Relaxed structures: Y8Sb3PTe4

One point defect at a time was put into Y8Sb3PTe4: Y vacancy (next to 3 Sb and 3 Te); Y vacancy (next to 1 P, 2 Sb and 3 Te); Sb vacancy. The perfect cell has 32 atoms. Its lattice was held, and the atoms relaxed.

Y8Sb3PTe4 (R-3m), relaxed in r2SCAN:
{"group": "R-3m", "cell": {"a": 8.647, "c": 21.38}, "sites": [["P", "3b", 0, 0, 0.5], ["Sb", "9d", 0, 0.5, 0.5], ["Te", "3a", 0, 0, 0], ["Te", "9e", 0, 0.5, 0], ["Y", "6c", 0, 0, 0.2459], ["Y", "18h", 0.0186, 0.5093, 0.2418]]}

Y8Sb3PTe4 (R-3m), relaxed in PBEsol:
{"group": "R-3m", "cell": {"a": 8.531, "c": 21.045}, "sites": [["P", "3b", 0, 0, 0.5], ["Sb", "9d", 0, 0.5, 0.5], ["Te", "3a", 0, 0, 0], ["Te", "9e", 0, 0.5, 0], ["Y", "6c", 0, 0, 0.2468], ["Y", "18h", 0.0191, 0.5096, 0.2425]]}

A neutral Y vacancy (next to 3 Sb and 3 Te) in Y8Sb3PTe4 (R-3m), 32-atom cell, relaxed in r2SCAN:
{"group": "R3m", "cell": {"a": 8.647, "c": 42.761}, "sites": [["P", "3a", 0, 0, 0.2498], ["P", "3a", 0, 0, 0.75], ["Sb", "9b", 0.0083, 0.5042, 0.7513], ["Sb", "9b", 0.1667, 0.3334, 0.583], ["Te", "3a", 0, 0, 0.5002], ["Te", "3a", 0, 0, 0.9997], ["Te", "9b", 0.0001, 0.5001, 0.0002], ["Te", "9b", 0.1685, 0.337, 0.8326], ["Y", "3a", 0, 0, 0.3784], ["Y", "3a", 0, 0, 0.6229], ["Y", "3a", 0, 0, 0.8751], ["Y", "9b", 0.0105, 0.5052, 0.3794], ["Y", "9b", 0.018, 0.509, 0.8778], ["Y", "9b", 0.1724, 0.3448, 0.4549], ["Y", "9b", 0.1753, 0.3506, 0.9543]]}

A neutral Y vacancy (next to 3 Sb and 3 Te) in Y8Sb3PTe4 (R-3m), 32-atom cell, relaxed in PBEsol:
{"group": "R3m", "cell": {"a": 8.531, "c": 42.089}, "sites": [["P", "3a", 0, 0, 0.2498], ["P", "3a", 0, 0, 0.75], ["Sb", "9b", 0.0141, 0.5071, 0.7519], ["Sb", "9b", 0.1671, 0.3342, 0.5829], ["Te", "3a", 0, 0, 0.5002], ["Te", "3a", 0, 0, 0.9996], ["Te", "9b", 0.0019, 0.501, 0.0004], ["Te", "9b", 0.1708, 0.3417, 0.832], ["Y", "3a", 0, 0, 0.3791], ["Y", "3a", 0, 0, 0.6234], ["Y", "3a", 0, 0, 0.8742], ["Y", "9b", 0.0121, 0.506, 0.379], ["Y", "9b", 0.018, 0.509, 0.8776], ["Y", "9b", 0.1727, 0.3453, 0.4551], ["Y", "9b", 0.1753, 0.3506, 0.9546]]}

A neutral Y vacancy (next to 1 P, 2 Sb and 3 Te) in Y8Sb3PTe4 (R-3m), 32-atom cell, relaxed in r2SCAN:
31
Lattice="-8.647 0 0 -4.3235 -7.4885 0 4.3235 -2.4962 14.2536" pbc="T T T"
Te -10.788 -3.756 0.004
Te -8.569 -0.045 0.039
Y -8.607 -5.015 1.834
Y -4.323 -4.911 1.901
Y -6.359 -1.321 1.871
Y -2.232 -1.289 1.901
P -4.303 -2.508 3.548
Sb -10.792 -6.249 3.553
Sb -6.473 -6.248 3.574
Sb -8.631 -2.506 3.553
Y -8.64 -7.626 5.176
Y -6.363 -3.681 5.176
Y -2.264 -3.685 5.167
Y -4.312 -7.495 5.263
Te -2.161 -8.737 7.135
Te -4.32 -4.989 7.134
Te -0.036 -4.971 7.111
Te -2.163 -1.253 7.134
Y -4.351 -2.48 9.031
Y -2.292 -6.342 9.132
Y -6.496 -6.234 9.066
Y 0.023 -2.333 9.132
P -4.461 -7.409 10.596
Sb -2.155 -3.748 10.691
Sb -0.062 -7.526 10.763
Sb 2.163 -3.672 10.763
Y -6.383 -8.675 12.319
Y -4.325 -5.112 12.319
Y 0.015 -5.001 12.404
Te -4.264 -9.977 14.228
Te -2.138 -6.295 14.228

A neutral Y vacancy (next to 1 P, 2 Sb and 3 Te) in Y8Sb3PTe4 (R-3m), 32-atom cell, relaxed in PBEsol:
31
Lattice="-8.5314 0 0 -4.2657 -7.3884 0 4.2657 -2.4628 14.0298" pbc="T T T"
Te -10.645 -3.705 0.005
Te -8.471 -0.035 0.021
Y -8.496 -4.946 1.795
Y -6.262 -1.311 1.815
Y -4.263 -4.837 1.867
Y -2.209 -1.278 1.867
Sb -10.649 -6.172 3.492
Sb -6.388 -6.163 3.518
Sb -8.511 -2.468 3.492
P -4.248 -2.473 3.488
Y -8.526 -7.528 5.105
Y -6.274 -3.629 5.105
Y -2.238 -3.634 5.098
Y -4.256 -7.394 5.193
Te -6.399 -8.614 7.031
Te -2.133 -8.62 7.021
Te -4.271 -4.929 7.031
Te -0.037 -4.904 7.002
Y -6.418 -6.146 8.94
Y -4.288 -2.45 8.866
Y -2.259 -6.253 8.97
Y 0.02 -2.306 8.97
P -4.388 -7.318 10.443
Sb -2.126 -3.698 10.523
Sb -0.092 -7.449 10.624
Sb 2.139 -3.584 10.624
Y -6.293 -8.56 12.139
Y -4.265 -5.047 12.139
Y 0.016 -4.935 12.221
Te -4.176 -9.828 13.979
Te -2.109 -6.246 13.979

A neutral Sb vacancy in Y8Sb3PTe4 (R-3m), 32-atom cell, relaxed in r2SCAN:
{"group": "C2/m", "cell": {"a": 14.977, "b": 8.647, "c": 15.103, "beta": 109.3}, "sites": [["P", "2b", 0, 0.5, 0], ["P", "2c", 0, 0, 0.5], ["Sb", "2d", 0, 0.5, 0.5], ["Sb", "4e", 0.25, 0.25, 0], ["Sb", "4f", 0.25, 0.25, 0.5], ["Te", "4i", 0.2474, 0.5, 0.2437], ["Te", "4i", 0.2474, 0, 0.2476], ["Te", "8j", 0, 0.2487, 0.7509], ["Y", "4i", 0.1188, 0.5, 0.8893], ["Y", "4i", 0.1196, 0, 0.3869], ["Y", "4i", 0.1258, 0, 0.8833], ["Y", "4i", 0.1269, 0.5, 0.3792], ["Y", "8j", 0.1126, 0.26, 0.1088], ["Y", "8j", 0.1177, 0.2363, 0.615]]}

A neutral Sb vacancy in Y8Sb3PTe4 (R-3m), 32-atom cell, relaxed in PBEsol:
{"group": "C2/m", "cell": {"a": 14.777, "b": 8.531, "c": 14.869, "beta": 109.35}, "sites": [["P", "2b", 0, 0.5, 0], ["P", "2c", 0, 0, 0.5], ["Sb", "2d", 0, 0.5, 0.5], ["Sb", "4e", 0.25, 0.25, 0], ["Sb", "4f", 0.25, 0.25, 0.5], ["Te", "4i", 0.2472, 0.5, 0.243], ["Te", "4i", 0.248, 0, 0.2479], ["Te", "8j", 0, 0.2489, 0.751], ["Y", "4i", 0.1184, 0.5, 0.8882], ["Y", "4i", 0.1189, 0, 0.3859], ["Y", "4i", 0.1252, 0, 0.8822], ["Y", "4i", 0.1267, 0.5, 0.3779], ["Y", "8j", 0.1131, 0.2596, 0.1099], ["Y", "8j", 0.1179, 0.2356, 0.6159]]}
